Computed properties of Mg2CdZnS4 (R-3m)

Mg2CdZnS4 was modelled from Mg2CdZnO4 (R-3m; itself made from Mg3ZnO4 by substitution) by replacing O by S.

How was it computed?
PBEsol: plane-wave DFT (VASP), gave the structure
mBJ: DFT with a model potential (VASP), at the PBEsol geometry
PBE: all-electron DFT (FLEUR), at the PBEsol geometry

Computing times, on virtual CPUs of a shared server
Method | k-points | One run
PBEsol (VASP) | 8×8×8 | not given
PBE (FLEUR) | 8×8×8 | 8.4 min on 4 CPUs
mBJ (VASP) | 8×8×8 | not given
One run is the wall time to compute the 8-atom cell from scratch, at fixed geometry with those k-points, plus any analysis of its bands, orbitals and charges, which differs between methods.

The formation energy's elemental references include the S8 molecule.

What does the calculation predict?
Property | Method and value
Band gap (eV) | PBEsol gives 1.23, mBJ gives 2.69, PBE gives 1.34
Formation energy (eV/atom) | PBEsol gives −0.991
Volume per atom (Å³) | PBEsol gives 17.63
Mean static permittivity | PBEsol gives 26.5
Bulk modulus (GPa) | PBEsol gives 84
Harmonic-mean electron mass (m_e) | PBEsol gives 0.278, mBJ gives 0.348, PBE gives 0.284
Mean electronic permittivity | PBEsol gives 7.12
Shear modulus (GPa) | PBEsol gives 43
Debye temperature from elasticity (K) | PBEsol gives 409
Highest TO phonon at Γ (cm⁻¹) | PBEsol gives 373

In PBEsol the gap is indirect; the valence edge is mainly S p; the conduction edge is mainly Zn s, Cd s and Mg s.

What is known of its stability?
At 0 K, PBEsol finds no imaginary vibration at the zone centre.

Where are the atoms?
The crystal is trigonal (R-3m). Its primitive cell in extended XYZ format, in Å:
8
Lattice="1.8404 3.1876 0 -1.8404 3.1876 0 0 -2.1251 12.0227" pbc="T T T"
S 0 4.25 7.639
S 0 2.125 10.622
S 0 2.125 1.401
S 0 0 4.384
Mg 0 4.25 2.91
Mg 0 0 9.113
Zn 0 0 0
Cd 0 2.125 6.011

Mg has 6 S at 2.59 to 2.61 Å; Zn has 6 S at 2.55 Å; Cd has 6 S at 2.68 Å.